Crystal record: ScTaGe4 (F222)

The starting structure is that of TiSi2 (Fddd), with Ti replaced by equal parts of Sc and Ta and Si replaced by Ge in one ordered arrangement.

How was it computed?
PBE: plane-wave DFT (Quantum ESPRESSO), gave the structure
MACE-MPA-0: machine-learned potential, relaxed for itself

Computing times, on virtual CPUs of a shared server
Method | k-points | One run
PBE (Quantum ESPRESSO) | 9×9×9 | 2.5 min on 8 CPUs
MACE-MPA-0 | n/a | under 1 s on 1 CPU
One run is the wall time to compute the 6-atom cell from scratch, at fixed geometry with those k-points, plus any analysis of its bands, orbitals and charges, which differs between methods.

The density of states is a broadened average over interpolated bands, and can be 20% or more from the value at the Fermi level itself.

Where are the atoms?
The crystal is orthorhombic (F222). Its primitive cell in JSON:
{"lattice_angstrom": [[0.0, 4.4207, 4.5145], [2.59, 0.0, 4.5145], [2.59, 4.4207, 0.0]], "species": ["Sc", "Ge", "Ge", "Ge", "Ge", "Ta"], "fractional": [[0.5, 0.5, 0.5], [0.8386, 0.1614, 0.8386], [0.1614, 0.8386, 0.1614], [0.0841, 0.4159, 0.0841], [0.4159, 0.0841, 0.4159], [0.75, 0.75, 0.75]]}

What is known of its stability?
At 0 K, MACE-MPA-0 finds no imaginary vibration in a supercell of 48 atoms.

What does the calculation predict?
Method | Formation energy (eV/atom) | Volume per atom (Å³) | Bulk modulus (GPa) | Density of states at E_F (states/eV per atom)
PBE | −0.337 | 17.23 | n/a | 0.37
MACE-MPA-0 | −0.349 | 16.87 | 139 | n/a

It has no band gap in PBE, and the states at the Fermi level are mainly Ge p, Ta d and Sc d.